Relaxed structures: VTaC2

Biaxial strain was applied to VTaC2 in the (11-20) plane. Positive strain is tensile. The atoms and the rest of the lattice relaxed, so that the only stress is the imposed one.

VTaC2 (P-6), relaxed in PBE (VASP):
{"group": "P-6", "cell": {"a": 5.091, "c": 5.883}, "sites": [["C", "3j", 0.3968, 0.0148, 0], ["C", "3k", 0.4399, 0.0154, 0.5], ["Ta", "1b", 0, 0, 0.5], ["Ta", "2h", "1/3", "2/3", 0.2479], ["V", "1a", 0, 0, 0], ["V", "2i", "2/3", "1/3", 0.2457]]}

VTaC2 (P-6), -2.4% biaxial strain in the (11-20) plane, relaxed in PBE (VASP):
{"group": "Pm", "cell": {"a": 5.032, "b": 5.742, "c": 5.074, "beta": 116.78}, "sites": [["C", "1a", 0.3959, 0, 0.3795], ["C", "1a", 0.6183, 0, 0.0062], ["C", "1a", 0.9769, 0, 0.607], ["C", "1b", 0.4269, 0.5, 0.4111], ["C", "1b", 0.5765, 0.5, 0.0052], ["C", "1b", 0.975, 0.5, 0.5641], ["Ta", "1b", 0.0209, 0.5, 0.021], ["Ta", "2c", 0.3309, 0.2479, 0.6687], ["V", "1a", 0.0108, 0, 0.0113], ["V", "2c", 0.6686, 0.2469, 0.3286]]}

VTaC2 (P-6), -1.2% biaxial strain in the (11-20) plane, relaxed in PBE (VASP):
{"group": "Pm", "cell": {"a": 5.065, "b": 5.813, "c": 5.076, "beta": 118.44}, "sites": [["C", "1a", 0.3961, 0, 0.3802], ["C", "1a", 0.6187, 0, 0.0124], ["C", "1a", 0.9831, 0, 0.6053], ["C", "1b", 0.4304, 0.5, 0.4148], ["C", "1b", 0.573, 0.5, 0.0106], ["C", "1b", 0.9804, 0.5, 0.5588], ["Ta", "1b", 0.0113, 0.5, 0.0118], ["Ta", "2c", 0.3331, 0.2479, 0.6682], ["V", "1a", 0.0041, 0, 0.0048], ["V", "2c", 0.6684, 0.2464, 0.3324]]}

VTaC2 (P-6), +1.2% biaxial strain in the (11-20) plane, relaxed in PBE (VASP):
{"group": "Pm", "cell": {"a": 5.011, "b": 5.954, "c": 5.097, "beta": 118.92}, "sites": [["C", "1a", 0.0155, 0, 0.3977], ["C", "1a", 0.3836, 0, 0.9867], ["C", "1a", 0.6016, 0, 0.6156], ["C", "1b", 0.0208, 0.5, 0.4463], ["C", "1b", 0.4347, 0.5, 0.987], ["C", "1b", 0.5649, 0.5, 0.5781], ["Ta", "1b", 0.9872, 0.5, 0.9923], ["Ta", "2c", 0.6655, 0.2479, 0.3311], ["V", "1a", 0.995, 0, 0.9973], ["V", "2c", 0.3328, 0.2445, 0.6683]]}

VTaC2 (P-6), +2.4% biaxial strain in the (11-20) plane, relaxed in PBE (VASP):
{"group": "Pm", "cell": {"a": 4.914, "b": 6.024, "c": 5.084, "beta": 117.4}, "sites": [["C", "1a", 0.0199, 0, 0.3997], ["C", "1a", 0.3884, 0, 0.9909], ["C", "1a", 0.601, 0, 0.6131], ["C", "1b", 0.027, 0.5, 0.4548], ["C", "1b", 0.4367, 0.5, 0.9916], ["C", "1b", 0.56, 0.5, 0.5749], ["Ta", "1b", 0.9754, 0.5, 0.9791], ["Ta", "2c", 0.6676, 0.248, 0.3295], ["V", "1a", 0.9896, 0, 0.9921], ["V", "2c", 0.3334, 0.2407, 0.6725]]}

VTaC2 (P-6), +2.4% biaxial strain in the (11-20) plane, other dimensions held, relaxed in PBE (VASP):
{"group": "Pm", "cell": {"a": 5.091, "b": 6.024, "c": 5.183, "beta": 119.42}, "sites": [["C", "1a", 0.0124, 0, 0.6162], ["C", "1a", 0.3818, 0, 0.3964], ["C", "1a", 0.6052, 0, 0.9875], ["C", "1b", 0.011, 0.5, 0.5792], ["C", "1b", 0.4177, 0.5, 0.4358], ["C", "1b", 0.563, 0.5, 0.9872], ["Ta", "1b", 0.0065, 0.5, 0.9979], ["Ta", "2c", 0.6659, 0.2479, 0.332], ["V", "1a", 0.0023, 0, 0.999], ["V", "2c", 0.3342, 0.2458, 0.6684]]}
